Relaxed structures: TaGe

In TaGe, every Ta atom was replaced by Nb or Hf. Each began in the structure of TaGe, and the atoms and the lattice relaxed within its symmetry.

TaGe (Immm), relaxed in vdW-DF3-opt1 (Quantum ESPRESSO):
{"group": "Immm", "cell": {"a": 3.381, "b": 5.144, "c": 7.869}, "sites": [["Ge", "4g", 0, 0.2376, 0], ["Ta", "4i", 0, 0, 0.3034]]}

NbGe (Immm), relaxed in r2SCAN (VASP):
{"group": "Immm", "cell": {"a": 3.428, "b": 5.195, "c": 7.922}, "sites": [["Ge", "4g", 0, 0.2386, 0], ["Nb", "4i", 0, 0, 0.3041]]}

NbGe (Immm), relaxed in PBEsol (GPAW):
{"group": "Immm", "cell": {"a": 3.348, "b": 5.195, "c": 7.916}, "sites": [["Ge", "4g", 0, 0.239, 0], ["Nb", "4i", 0, 0, 0.3018]]}

HfGe (Immm), relaxed in r2SCAN (VASP):
{"group": "Immm", "cell": {"a": 3.17, "b": 5.675, "c": 8.436}, "sites": [["Ge", "4g", 0, 0.2261, 0], ["Hf", "4i", 0, 0, 0.2962]]}

HfGe (Immm), relaxed in PBEsol (GPAW):
{"group": "Immm", "cell": {"a": 3.13, "b": 5.642, "c": 8.473}, "sites": [["Ge", "4g", 0, 0.2284, 0], ["Hf", "4i", 0, 0, 0.2936]]}

HfGe (Immm), relaxed in vdW-DF3-opt1 (Quantum ESPRESSO):
{"group": "Immm", "cell": {"a": 3.129, "b": 5.662, "c": 8.429}, "sites": [["Ge", "4g", 0, 0.2264, 0], ["Hf", "4i", 0, 0, 0.2949]]}

HfGe (Immm), held on the lattice of TaGe, relaxed in r2SCAN (VASP):
{"group": "Immm", "cell": {"a": 3.424, "b": 5.157, "c": 7.876}, "sites": [["Ge", "4g", 0, 0.2424, 0], ["Hf", "4i", 0, 0, 0.2972]]}

HfGe (Immm), held on the lattice of TaGe, relaxed in PBEsol (GPAW):
{"group": "Immm", "cell": {"a": 3.361, "b": 5.161, "c": 7.894}, "sites": [["Ge", "4g", 0, 0.2408, 0], ["Hf", "4i", 0, 0, 0.2953]]}
